Relaxed structures: Sc4AsTe3

In Sc4AsTe3, one As atom in 4 was replaced by Al or Si. All runs used one cell of 32 atoms, in which the atoms and the lattice relaxed.

Sc4AsTe3 (Cmmm), relaxed in r2SCAN+D3(BJ)-ATM:
{"group": "Cmmm", "cell": {"a": 8.216, "b": 11.542, "c": 4.038}, "sites": [["As", "2c", 0, 0.5, 0.5], ["Sc", "4g", 0.2188, 0.5, 0], ["Sc", "4j", 0, 0.2699, 0.5], ["Te", "2d", 0, 0, 0.5], ["Te", "4e", 0.25, 0.25, 0]]}

Sc4AsTe3 (Cmmm), relaxed in HSE06:
{"group": "Cmmm", "cell": {"a": 8.235, "b": 11.557, "c": 4.036}, "sites": [["As", "2c", 0, 0.5, 0.5], ["Sc", "4g", 0.2174, 0.5, 0], ["Sc", "4j", 0, 0.271, 0.5], ["Te", "2d", 0, 0, 0.5], ["Te", "4e", 0.25, 0.25, 0]]}

Al substituting for As in Sc4AsTe3 (Cmmm), 1 in 4, relaxed in r2SCAN:
{"group": "Immm", "cell": {"a": 8.274, "b": 11.627, "c": 16.288}, "sites": [["Al", "2d", 0, 0.5, 0], ["As", "2b", 0, 0.5, 0.5], ["As", "4j", 0, 0.5, 0.2496], ["Sc", "4g", 0, 0.2642, 0], ["Sc", "4h", 0, 0.2704, 0.5], ["Sc", "8l", 0, 0.27, 0.2516], ["Sc", "8m", 0.2172, 0.5, 0.3755], ["Sc", "8m", 0.2258, 0.5, 0.1259], ["Te", "2a", 0, 0, 0], ["Te", "2c", 0, 0, 0.5], ["Te", "4i", 0, 0, 0.2481], ["Te", "16o", 0.2496, 0.2495, 0.1252]]}

Al substituting for As in Sc4AsTe3 (Cmmm), 1 in 4, relaxed in PBEsol:
{"group": "Immm", "cell": {"a": 8.166, "b": 11.463, "c": 16.056}, "sites": [["Al", "2d", 0, 0.5, 0], ["As", "2b", 0, 0.5, 0.5], ["As", "4j", 0, 0.5, 0.2494], ["Sc", "4g", 0, 0.2616, 0], ["Sc", "4h", 0, 0.2691, 0.5], ["Sc", "8l", 0, 0.2689, 0.2518], ["Sc", "8m", 0.2181, 0.5, 0.3755], ["Sc", "8m", 0.2285, 0.5, 0.127], ["Te", "2a", 0, 0, 0], ["Te", "2c", 0, 0, 0.5], ["Te", "4i", 0, 0, 0.2474], ["Te", "16o", 0.2492, 0.2497, 0.1251]]}

Al substituting for As in Sc4AsTe3 (Cmmm), 1 in 4, relaxed in HSE06:
{"group": "Immm", "cell": {"a": 8.25, "b": 11.578, "c": 16.201}, "sites": [["Al", "2d", 0, 0.5, 0], ["As", "2b", 0, 0.5, 0.5], ["As", "4j", 0, 0.5, 0.2492], ["Sc", "4g", 0, 0.2643, 0], ["Sc", "4h", 0, 0.2711, 0.5], ["Sc", "8l", 0, 0.2704, 0.2523], ["Sc", "8m", 0.2156, 0.5, 0.3757], ["Sc", "8m", 0.2257, 0.5, 0.1259], ["Te", "2a", 0, 0, 0], ["Te", "2c", 0, 0, 0.5], ["Te", "4i", 0, 0, 0.2479], ["Te", "16o", 0.249, 0.2493, 0.1253]]}

Si substituting for As in Sc4AsTe3 (Cmmm), 1 in 4, relaxed in r2SCAN:
{"group": "Immm", "cell": {"a": 8.265, "b": 11.608, "c": 16.231}, "sites": [["As", "2b", 0, 0.5, 0.5], ["As", "4j", 0, 0.5, 0.2498], ["Sc", "4g", 0, 0.2732, 0], ["Sc", "4h", 0, 0.2701, 0.5], ["Sc", "8l", 0, 0.2695, 0.25], ["Sc", "8m", 0.2173, 0.5, 0.1221], ["Sc", "8m", 0.2192, 0.5, 0.3751], ["Si", "2d", 0, 0.5, 0], ["Te", "2a", 0, 0, 0], ["Te", "2c", 0, 0, 0.5], ["Te", "4i", 0, 0, 0.2502], ["Te", "16o", 0.2498, 0.2503, 0.3749]]}

Si substituting for As in Sc4AsTe3 (Cmmm), 1 in 4, relaxed in PBEsol:
{"group": "Immm", "cell": {"a": 8.159, "b": 11.447, "c": 16.002}, "sites": [["As", "2b", 0, 0.5, 0.5], ["As", "4j", 0, 0.5, 0.2496], ["Sc", "4g", 0, 0.2711, 0], ["Sc", "4h", 0, 0.2688, 0.5], ["Sc", "8l", 0, 0.2686, 0.2502], ["Sc", "8m", 0.2191, 0.5, 0.1228], ["Sc", "8m", 0.22, 0.5, 0.375], ["Si", "2d", 0, 0.5, 0], ["Te", "2a", 0, 0, 0], ["Te", "2c", 0, 0, 0.5], ["Te", "4i", 0, 0, 0.2503], ["Te", "16o", 0.25, 0.2498, 0.125]]}

Si substituting for As in Sc4AsTe3 (Cmmm), 1 in 4, relaxed in r2SCAN+D3(BJ)-ATM:
{"group": "Immm", "cell": {"a": 8.222, "b": 11.545, "c": 16.146}, "sites": [["As", "2b", 0, 0.5, 0.5], ["As", "4j", 0, 0.5, 0.2498], ["Sc", "4g", 0, 0.2726, 0], ["Sc", "4h", 0, 0.2696, 0.5], ["Sc", "8l", 0, 0.2691, 0.2501], ["Sc", "8m", 0.2179, 0.5, 0.1222], ["Sc", "8m", 0.2197, 0.5, 0.3751], ["Si", "2d", 0, 0.5, 0], ["Te", "2a", 0, 0, 0], ["Te", "2c", 0, 0, 0.5], ["Te", "4i", 0, 0, 0.2503], ["Te", "16o", 0.2499, 0.2503, 0.3749]]}

Si substituting for As in Sc4AsTe3 (Cmmm), 1 in 4, relaxed in HSE06:
{"group": "Immm", "cell": {"a": 8.241, "b": 11.559, "c": 16.141}, "sites": [["As", "2b", 0, 0.5, 0.5], ["As", "4j", 0, 0.5, 0.2497], ["Sc", "4g", 0, 0.2738, 0], ["Sc", "4h", 0, 0.2708, 0.5], ["Sc", "8l", 0, 0.2697, 0.2501], ["Sc", "8m", 0.2166, 0.5, 0.1219], ["Sc", "8m", 0.2182, 0.5, 0.3753], ["Si", "2d", 0, 0.5, 0], ["Te", "2a", 0, 0, 0], ["Te", "2c", 0, 0, 0.5], ["Te", "4i", 0, 0, 0.2503], ["Te", "16o", 0.2498, 0.2504, 0.3749]]}
